Relaxed structures: Hg3S2Se

Films of Hg3S2Se with (100) faces were cut to different thicknesses. Each has the bulk's composition, and bare surfaces. Indices refer to the conventional cell of the ordered crystal (I-4m2). On the cubic axes of the simpler crystal in which S and Se aren't told apart, (100) is of the type {110}. The in-plane lattice was held at the bulk's, and all atoms relaxed.

The (100) surface of Hg3S2Se (I-4m2), 4.2 Å film, relaxed in PBEsol (Quantum ESPRESSO):
12
Lattice="4.2241 0 0 0 17.872 0 0 0 15.1121" pbc="T T F"
Se 0 4.269 5.81
S 0 10.343 6.556
S 0 16.034 6.6
Hg 2.112 3.158 6.841
Hg 2.112 9.207 7.246
Hg 2.112 15.074 7.528
Hg 0 6.138 7.584
Hg 0 0.271 7.867
Hg 0 12.094 8.271
S 2.112 7.098 8.512
S 2.112 1.407 8.556
Se 2.112 13.205 9.302

The (100) surface of Hg3S2Se (I-4m2), 6.3 Å film, relaxed in PBEsol (Quantum ESPRESSO):
18
Lattice="4.2241 0 0 0 17.872 0 0 0 17.2242" pbc="T T F"
Se 0 4.472 6.26
S 0 10.3 6.397
S 0 16.419 6.379
Hg 2.112 3.172 6.948
Hg 2.112 15.255 6.916
Hg 2.112 9.146 6.954
S 2.112 1.295 8.612
Hg 0 5.713 8.612
S 2.112 7.24 8.612
Hg 0 11.58 8.612
Se 2.112 13.241 8.612
Hg 0 17.655 8.612
Hg 2.112 3.172 10.276
Hg 2.112 9.146 10.27
Hg 2.112 15.255 10.308
S 0 10.3 10.828
S 0 16.419 10.845
Se 0 4.472 10.964

The (100) surface of Hg3S2Se (I-4m2), 8.4 Å film, relaxed in PBEsol (Quantum ESPRESSO):
24
Lattice="4.2241 0 0 0 17.872 0 0 0 19.3363" pbc="T T F"
Se 0 4.284 6.268
S 0 10.189 6.281
S 0 16.404 6.38
Hg 2.112 9.151 7.09
Hg 2.112 15.299 7.088
Hg 2.112 3.131 7.249
Hg 0 11.88 8.087
Hg 0 5.992 8.21
Hg 0 0.034 8.365
S 2.112 7.304 8.749
Se 2.112 13.301 8.735
S 2.112 1.327 8.929
S 0 10.263 10.407
Se 0 4.365 10.602
S 0 16.24 10.588
Hg 2.112 8.97 10.971
Hg 2.112 14.928 11.126
Hg 2.112 2.944 11.25
Hg 0 12.067 12.087
Hg 0 0.215 12.246
Hg 0 6.363 12.248
S 2.112 7.468 12.956
S 2.112 1.253 13.055
Se 2.112 13.22 13.068
